Relaxed structures: NiTa2Se6

Hydrostatic pressure was applied to NiTa2Se6. The atoms and the lattice relaxed at each pressure.

NiTa2Se6 (C2/m), at 0.5 GPa, relaxed in r2SCAN+rVV10:
{"group": "C2/m", "cell": {"a": 12.512, "b": 3.385, "c": 10.342, "beta": 117.79}, "sites": [["Ni", "2a", 0, 0, 0], ["Se", "4i", 0.0024, 0, 0.2261], ["Se", "4i", 0.1581, 0.5, 0.5387], ["Se", "4i", 0.2086, 0, 0.1175], ["Ta", "4i", 0.1778, 0.5, 0.2868]]}

NiTa2Se6 (C2/m), at 0.5 GPa, relaxed in rVV10:
{"group": "C2/m", "cell": {"a": 12.583, "b": 3.429, "c": 10.509, "beta": 117.84}, "sites": [["Ni", "2a", 0, 0, 0], ["Se", "4i", 0.0009, 0, 0.2257], ["Se", "4i", 0.1559, 0.5, 0.5377], ["Se", "4i", 0.2116, 0, 0.1186], ["Ta", "4i", 0.1781, 0.5, 0.2863]]}

NiTa2Se6 (C2/m), at 1 GPa, relaxed in r2SCAN+rVV10:
{"group": "C2/m", "cell": {"a": 12.399, "b": 3.379, "c": 10.29, "beta": 117.43}, "sites": [["Ni", "2a", 0, 0, 0], ["Se", "4i", 0.0014, 0, 0.2266], ["Se", "4i", 0.1572, 0.5, 0.5391], ["Se", "4i", 0.2096, 0, 0.117], ["Ta", "4i", 0.1779, 0.5, 0.2866]]}

NiTa2Se6 (C2/m), at 1 GPa, relaxed in rVV10:
{"group": "C2/m", "cell": {"a": 12.482, "b": 3.422, "c": 10.455, "beta": 117.5}, "sites": [["Ni", "2a", 0, 0, 0], ["Se", "4i", 0.0001, 0, 0.7738], ["Se", "4i", 0.1552, 0.5, 0.5382], ["Se", "4i", 0.2123, 0, 0.118], ["Ta", "4i", 0.178, 0.5, 0.2861]]}

NiTa2Se6 (C2/m), at 1.5 GPa, relaxed in r2SCAN+rVV10:
{"group": "C2/m", "cell": {"a": 12.302, "b": 3.374, "c": 10.241, "beta": 117.1}, "sites": [["Ni", "2a", 0, 0, 0], ["Se", "4i", 0.0005, 0, 0.2271], ["Se", "4i", 0.1565, 0.5, 0.5396], ["Se", "4i", 0.2104, 0, 0.1164], ["Ta", "4i", 0.1779, 0.5, 0.2865]]}

NiTa2Se6 (C2/m), at 1.5 GPa, relaxed in rVV10:
{"group": "C2/m", "cell": {"a": 12.395, "b": 3.415, "c": 10.405, "beta": 117.2}, "sites": [["Ni", "2a", 0, 0, 0], ["Se", "4i", 0.0009, 0, 0.7732], ["Se", "4i", 0.1546, 0.5, 0.5387], ["Se", "4i", 0.2129, 0, 0.1174], ["Ta", "4i", 0.1779, 0.5, 0.2859]]}

NiTa2Se6 (C2/m), at 2 GPa, relaxed in r2SCAN+rVV10:
{"group": "C2/m", "cell": {"a": 12.22, "b": 3.368, "c": 10.2, "beta": 116.85}, "sites": [["Ni", "2a", 0, 0, 0], ["Se", "4i", 0.0003, 0, 0.7725], ["Se", "4i", 0.1559, 0.5, 0.5399], ["Se", "4i", 0.2111, 0, 0.116], ["Ta", "4i", 0.1778, 0.5, 0.2864]]}

NiTa2Se6 (C2/m), at 2 GPa, relaxed in rVV10:
{"group": "C2/m", "cell": {"a": 12.32, "b": 3.409, "c": 10.362, "beta": 116.96}, "sites": [["Ni", "2a", 0, 0, 0], ["Se", "4i", 0.0017, 0, 0.7728], ["Se", "4i", 0.1541, 0.5, 0.539], ["Se", "4i", 0.2135, 0, 0.1168], ["Ta", "4i", 0.1778, 0.5, 0.2858]]}
